Computed properties of MgSc3Rh3Zn2 (Amm2)

MgSc3Rh3Zn2 was modelled from MgY3Rh3Zn2 (Amm2) by replacing Y by Sc.

VASP relaxed the cell in r2SCAN, with PBE PAW potentials (Mg, Sc_sv, Zn, Rh_pv), a 500 eV cutoff, Gaussian smearing of 0.1 eV. A copy was also relaxed with PBEsol (VASP).

Computing times, on virtual CPUs of a shared Intel Xeon server
Method | k-points | One run
r2SCAN (VASP) | 8×5×5 | not given
r2SCAN (GPAW) | 8×5×5 | 13 min on 8 CPUs
PBEsol (VASP) | 8×5×5 | not given
One run is the wall time to compute the 9-atom cell from scratch, at fixed geometry with those k-points, plus any analysis of its bands, orbitals and charges, which differs between methods.

The density of states is a broadened average over interpolated bands, and can be 20% or more from the value at the Fermi level itself.

The crystal is orthorhombic (Amm2). Its primitive cell in JSON:
{"lattice_angstrom": [[3.6865, 0.0, 0.0], [0.0, 6.0648, 3.4645], [0.0, -6.0648, 3.4645]], "species": ["Mg", "Zn", "Zn", "Sc", "Sc", "Sc", "Rh", "Rh", "Rh"], "fractional": [[0.5, 0.6447, 0.6447], [0.5, 0.4097, 0.1474], [0.5, 0.1474, 0.4097], [0.0, 0.0104, 0.0104], [0.0, 0.8104, 0.3877], [0.0, 0.3877, 0.8104], [0.0, 0.3848, 0.3848], [0.5, 0.0632, 0.7351], [0.5, 0.7351, 0.0632]]}

Method | Formation energy (eV/atom) | Volume per atom (Å³) | Density of states at E_F (states/eV per atom)
r2SCAN | −0.697 | 17.21 | 0.58
PBEsol | −0.623 | 16.85 | 0.64

It has no band gap in r2SCAN, and the states at the Fermi level are mainly Sc d and Rh d. The machine-learned potential PET-MAD-S 1.6 has no result, as it relaxes the crystal to another structure.